Relaxed structures: ScTaO4

In ScTaO4, one Ta atom in 4 was replaced by Re or Bi. All runs used one cell of 24 atoms, in which the atoms and the lattice relaxed.

Re substituting for Ta in ScTaO4 (P2/c), 1 in 4, spin-polarized, relaxed in HSE06:
24
Lattice="-4.6332 0 -5.106 4.9385 0 -5.1575 -4.7858 -5.6589 0.0258" pbc="T T T"
Ta -2.09 -3.803 -8.968
Sc 0.267 -0.972 -8.981
O -5.665 -4.959 -8.17
O -1.126 -2.18 -8.068
O -3.179 -3.43 -7.318
O 1.344 -0.649 -7.212
Sc -4.604 -4.68 -6.406
Re -2.202 -1.898 -6.402
O -0.961 -0.725 -5.649
O 3.824 -0.649 -5.643
O -1.226 -3.43 -5.486
O -5.971 -3.448 -5.43
O 1.491 -2.221 -4.826
O -3.279 -2.18 -4.736
O -8.311 -4.959 -4.582
O -3.545 -5.002 -4.62
Ta -2.314 -3.803 -3.836
Sc 0.114 -1.014 -3.849
O -5.798 -5.002 -3.027
O -1.262 -2.221 -2.871
O -3.371 -3.448 -2.216
O 1.19 -0.725 -2.048
Ta -2.355 -1.829 -1.27
Sc -4.739 -4.68 -1.24

Re substituting for Ta in ScTaO4 (P2/c), 1 in 4, spin-polarized, relaxed in PBEsol:
24
Lattice="-4.6293 0 -5.0893 4.9379 0 -5.144 -4.7836 -5.6447 0.0273" pbc="T T T"
Sc 0.27 -0.98 -8.954
Ta -2.088 -3.803 -8.943
O -5.657 -4.962 -8.139
O -1.121 -2.174 -8.038
O -3.185 -3.416 -7.301
O 1.345 -0.633 -7.196
Sc -4.601 -4.662 -6.382
Re -2.199 -1.893 -6.382
O -0.954 -0.706 -5.636
O 3.825 -0.633 -5.623
O -1.213 -3.416 -5.463
O -5.958 -3.433 -5.41
O 1.484 -2.22 -4.814
O -3.277 -2.174 -4.726
O -8.308 -4.962 -4.571
O -3.544 -5.003 -4.609
Ta -2.31 -3.803 -3.821
Sc 0.116 -1.024 -3.837
O -5.792 -5.003 -3.012
O -1.253 -2.22 -2.861
O -3.378 -3.433 -2.211
O 1.186 -0.706 -2.039
Ta -2.353 -1.817 -1.266
Sc -4.735 -4.662 -1.238

Re substituting for Ta in ScTaO4 (P2/c), 1 in 4, spin-polarized, relaxed in r2SCAN:
24
Lattice="-4.6397 0 -5.1106 4.9445 0 -5.1614 -4.7921 -5.6647 0.0254" pbc="T T T"
Ta -2.092 -3.815 -8.978
Sc 0.267 -0.98 -8.988
O -5.676 -4.972 -8.174
O -1.123 -2.185 -8.074
O -3.189 -3.431 -7.33
O 1.348 -0.642 -7.22
Sc -4.61 -4.677 -6.41
Re -2.206 -1.896 -6.407
O -0.962 -0.713 -5.653
O 3.825 -0.642 -5.645
O -1.222 -3.431 -5.484
O -5.974 -3.448 -5.433
O 1.487 -2.227 -4.834
O -3.288 -2.185 -4.741
O -8.319 -4.972 -4.59
O -3.547 -5.014 -4.626
Sc 0.114 -1.025 -3.852
Ta -2.319 -3.815 -3.837
O -5.808 -5.014 -3.027
O -1.259 -2.227 -2.87
O -3.382 -3.448 -2.221
O 1.191 -0.713 -2.051
Ta -2.358 -1.824 -1.271
Sc -4.745 -4.677 -1.243

Re substituting for Ta in ScTaO4 (P2/c), 1 in 4, spin-polarized, relaxed in r2SCAN+D3(BJ)-ATM:
24
Lattice="-4.6324 0 -5.1009 4.9381 0 -5.1528 -4.7852 -5.6511 0.026" pbc="T T T"
Ta -2.088 -3.808 -8.961
Sc 0.268 -0.979 -8.972
O -5.668 -4.965 -8.157
O -1.119 -2.181 -8.058
O -3.185 -3.421 -7.318
O 1.348 -0.636 -7.21
Sc -4.603 -4.663 -6.398
Re -2.202 -1.889 -6.396
O -0.96 -0.706 -5.641
O 3.819 -0.636 -5.633
O -1.218 -3.421 -5.473
O -5.962 -3.437 -5.42
O 1.483 -2.225 -4.828
O -3.284 -2.181 -4.733
O -8.306 -4.965 -4.583
O -3.541 -5.007 -4.619
Ta -2.315 -3.808 -3.83
Sc 0.115 -1.026 -3.845
O -5.8 -5.007 -3.019
O -1.254 -2.225 -2.863
O -3.379 -3.437 -2.218
O 1.19 -0.706 -2.049
Ta -2.354 -1.818 -1.269
Sc -4.738 -4.663 -1.24

Bi substituting for Ta in ScTaO4 (P2/c), 1 in 4, relaxed in HSE06:
24
Lattice="-4.7016 0 -5.1508 4.9494 0 -5.1464 -4.8255 -5.7139 -0.0022" pbc="T T T"
Ta -2.173 -3.891 -9.073
Sc 0.217 -0.973 -9.01
O -5.763 -5.05 -8.192
O -1.133 -2.266 -8.132
O -3.293 -3.481 -7.446
O 1.317 -0.664 -7.236
Sc -4.655 -4.728 -6.424
Bi -2.258 -1.883 -6.437
O 3.818 -0.664 -5.633
O -0.952 -0.592 -5.584
O -6.056 -3.465 -5.505
O -1.223 -3.481 -5.428
O 1.496 -2.248 -4.828
O -8.404 -5.05 -4.686
O -3.568 -5.039 -4.66
O -3.383 -2.266 -4.741
Sc 0.093 -1.034 -3.861
Ta -2.343 -3.891 -3.8
O -5.898 -5.039 -3.068
O -1.31 -2.248 -2.895
O -3.409 -3.465 -2.222
O 1.138 -0.592 -2.139
Sc -4.81 -4.728 -1.303
Ta -2.382 -1.829 -1.288

Bi substituting for Ta in ScTaO4 (P2/c), 1 in 4, relaxed in PBEsol:
24
Lattice="-4.7089 0 -5.141 4.9523 0 -5.1322 -4.8306 -5.6992 -0.0044" pbc="T T T"
Ta -2.173 -3.895 -9.063
Sc 0.213 -0.97 -8.989
O -5.771 -5.052 -8.161
O -1.12 -2.277 -8.128
O -3.311 -3.474 -7.452
O 1.315 -0.645 -7.227
Sc -4.656 -4.703 -6.409
Bi -2.263 -1.867 -6.423
O -0.948 -0.562 -5.556
O 3.82 -0.645 -5.61
O -6.056 -3.446 -5.5
O -1.215 -3.474 -5.394
O 1.493 -2.247 -4.818
O -8.416 -5.052 -4.694
O -3.574 -5.045 -4.657
O -3.407 -2.277 -4.718
Sc 0.091 -1.053 -3.852
Ta -2.353 -3.895 -3.783
O -5.904 -5.045 -3.057
O -1.31 -2.247 -2.886
O -3.422 -3.446 -2.214
O 1.131 -0.562 -2.149
Sc -4.822 -4.703 -1.305
Ta -2.385 -1.809 -1.286

Bi substituting for Ta in ScTaO4 (P2/c), 1 in 4, relaxed in r2SCAN:
24
Lattice="-4.7136 0 -5.1565 4.9594 0 -5.1496 -4.8365 -5.7185 -0.0035" pbc="T T T"
Ta -2.176 -3.903 -9.087
Sc 0.215 -0.975 -9.018
O -5.781 -5.062 -8.193
O -1.125 -2.279 -8.145
O -3.309 -3.484 -7.466
O 1.321 -0.655 -7.246
Sc -4.664 -4.721 -6.429
Bi -2.265 -1.878 -6.443
O 3.822 -0.655 -5.633
O -0.953 -0.577 -5.581
O -6.066 -3.463 -5.511
O -1.22 -3.484 -5.42
O 1.496 -2.252 -4.836
O -8.421 -5.062 -4.7
O -3.574 -5.053 -4.668
O -3.404 -2.279 -4.741
Sc 0.092 -1.05 -3.865
Ta -2.353 -3.903 -3.799
O -5.915 -5.053 -3.069
O -1.312 -2.252 -2.894
O -3.422 -3.463 -2.225
O 1.138 -0.577 -2.149
Sc -4.824 -4.721 -1.307
Ta -2.388 -1.82 -1.29

Bi substituting for Ta in ScTaO4 (P2/c), 1 in 4, relaxed in r2SCAN+D3(BJ)-ATM:
24
Lattice="-4.7076 0 -5.146 4.953 0 -5.139 -4.8303 -5.7022 -0.0035" pbc="T T T"
Ta -2.173 -3.896 -9.069
Sc 0.215 -0.975 -8.999
O -5.775 -5.052 -8.174
O -1.121 -2.277 -8.125
O -3.307 -3.47 -7.454
O 1.32 -0.648 -7.234
Sc -4.658 -4.703 -6.417
Bi -2.262 -1.869 -6.43
O -0.954 -0.571 -5.567
O 3.817 -0.648 -5.619
O -6.056 -3.449 -5.499
O -1.216 -3.47 -5.406
O 1.492 -2.249 -4.827
O -8.41 -5.052 -4.693
O -3.569 -5.045 -4.661
O -3.403 -2.277 -4.734
Sc 0.092 -1.051 -3.857
Ta -2.351 -3.896 -3.791
O -5.908 -5.045 -3.06
O -1.308 -2.249 -2.886
O -3.421 -3.449 -2.222
O 1.138 -0.571 -2.147
Sc -4.819 -4.703 -1.304
Ta -2.384 -1.811 -1.287
